Relaxed structures: ScAgTi2O6

In ScAgTi2O6, every Sc atom was replaced by Y or In. Each began in the structure of ScAgTi2O6, and the atoms and the lattice relaxed within its symmetry.

ScAgTi2O6 (I-42m), unstable to distortion according to a learned potential, relaxed in LDA (CP2K):
{"group": "I-42m", "cell": {"a": 5.172, "c": 7.734}, "sites": [["Ag", "2b", 0, 0, 0.5], ["O", "4c", 0, 0.5, 0], ["O", "8i", 0.1726, 0.1726, 0.7825], ["Sc", "2a", 0, 0, 0], ["Ti", "4d", 0, 0.5, 0.25]]}

YAgTi2O6 (I-42m), unstable to distortion according to a learned potential, relaxed in PBE (VASP):
{"group": "I-42m", "cell": {"a": 5.381, "c": 7.915}, "sites": [["Ag", "2b", 0, 0, 0.5], ["O", "4c", 0, 0.5, 0], ["O", "8i", 0.1856, 0.1856, 0.7689], ["Ti", "4d", 0, 0.5, 0.25], ["Y", "2a", 0, 0, 0]]}

YAgTi2O6 (I-42m), unstable to distortion according to a learned potential, relaxed in LDA (CP2K):
{"group": "I-42m", "cell": {"a": 5.253, "c": 7.777}, "sites": [["Ag", "2b", 0, 0, 0.5], ["O", "4c", 0, 0.5, 0], ["O", "8i", 0.1825, 0.1825, 0.7664], ["Ti", "4d", 0, 0.5, 0.25], ["Y", "2a", 0, 0, 0]]}

InAgTi2O6 (I-42m), unstable to distortion according to a learned potential, relaxed in PBE (VASP):
{"group": "I-42m", "cell": {"a": 5.426, "c": 7.748}, "sites": [["Ag", "2b", 0, 0, 0.5], ["In", "2a", 0, 0, 0], ["O", "4c", 0, 0.5, 0], ["O", "8i", 0.1796, 0.1796, 0.779], ["Ti", "4d", 0, 0.5, 0.25]]}

InAgTi2O6 (I-42m), unstable to distortion according to a learned potential, relaxed in LDA (CP2K):
{"group": "I-42m", "cell": {"a": 5.292, "c": 7.636}, "sites": [["Ag", "2b", 0, 0, 0.5], ["In", "2a", 0, 0, 0], ["O", "4c", 0, 0.5, 0], ["O", "8i", 0.1781, 0.1781, 0.7772], ["Ti", "4d", 0, 0.5, 0.25]]}

YAgTi2O6 (I-42m), held on the lattice of ScAgTi2O6, relaxed in r2SCAN (VASP):
{"group": "I-42m", "cell": {"a": 5.269, "c": 7.796}, "sites": [["Ag", "2b", 0, 0, 0.5], ["O", "4c", 0, 0.5, 0], ["O", "8i", 0.1841, 0.1841, 0.7663], ["Ti", "4d", 0, 0.5, 0.25], ["Y", "2a", 0, 0, 0]]}

YAgTi2O6 (I-42m), held on the lattice of ScAgTi2O6, relaxed in PBE (VASP):
{"group": "I-42m", "cell": {"a": 5.31, "c": 7.844}, "sites": [["Ag", "2b", 0, 0, 0.5], ["O", "4c", 0, 0.5, 0], ["O", "8i", 0.1838, 0.1838, 0.7675], ["Ti", "4d", 0, 0.5, 0.25], ["Y", "2a", 0, 0, 0]]}

YAgTi2O6 (I-42m), held on the lattice of ScAgTi2O6, relaxed in LDA (CP2K):
{"group": "I-42m", "cell": {"a": 5.172, "c": 7.733}, "sites": [["Ag", "2b", 0, 0, 0.5], ["O", "4c", 0, 0.5, 0], ["O", "8i", 0.1801, 0.1801, 0.7653], ["Ti", "4d", 0, 0.5, 0.25], ["Y", "2a", 0, 0, 0]]}
